Trigonal NiAu2In2 from first principles

This crystal was built from CoAu2In2 (P-3m1; itself made from Au3In2 by substitution) by replacing Co by Ni.

Method
The geometry is from r2SCAN (VASP, 500 eV cutoff) under symmetry constraints. Values from PBEsol (VASP) and the machine-learned potential PET-OMat-S follow a separate relaxation.

Computing times, on virtual CPUs of a shared Intel Xeon server
Method | k-points | One run
r2SCAN (VASP) | 10×10×7 | not given
PBEsol (VASP) | 10×10×7 | not given
PET-OMat-S | n/a | under 1 s on 1 CPU
PBEsol+DMFT (w2dynamics) | 12×12×8 | 7.9 min on 8 CPUs
One run is the wall time to compute the 5-atom cell from scratch, at fixed geometry with those k-points, plus any analysis of its bands, orbitals and charges, which differs between methods. DMFT's k-points and times are for primitive cells, which can have fewer atoms, and one run covers its bands and all the iterations of its loop.

A machine-learned potential finds that this structure, once disturbed, distorts and gains at least 42 meV per atom. The properties listed below are for a state with no moment on Ni. The density of states is a broadened average over interpolated bands, and can be 20% or more from the value at the Fermi level itself.

Structure
The crystal is trigonal (P-3m1). Its primitive cell in fractional coordinates:
a, b, c = 4.419, 4.419, 5.73 Å; α, β, γ = 90°, 90°, 120°
Ni 0 0 0
In 0.6667 0.3333 0.3352
In 0.3333 0.6667 0.6648
Au 0.6667 0.3333 0.8353
Au 0.3333 0.6667 0.1647

Properties
Method | Formation energy (eV/atom) | Volume per atom (Å³) | Density of states at E_F (states/eV per atom)
r2SCAN | −0.080 | 19.38 | 0.50
PBEsol | −0.058 | 18.93 | 0.52
PET-OMat-S | −0.058 | 19.95 | n/a

It has no band gap in r2SCAN. Dynamical mean-field theory (PBEsol+DMFT in w2dynamics; U = 8.5 eV and J = 0.93 eV on Ni d) describes the paramagnet at 600 K. Such results depend on U and J. The paramagnet is a Fermi liquid. It has a mass enhancement of 2.2 and no large unscreened d moment.

Stability
At 0 K, PET-OMat-S finds it unstable against strain.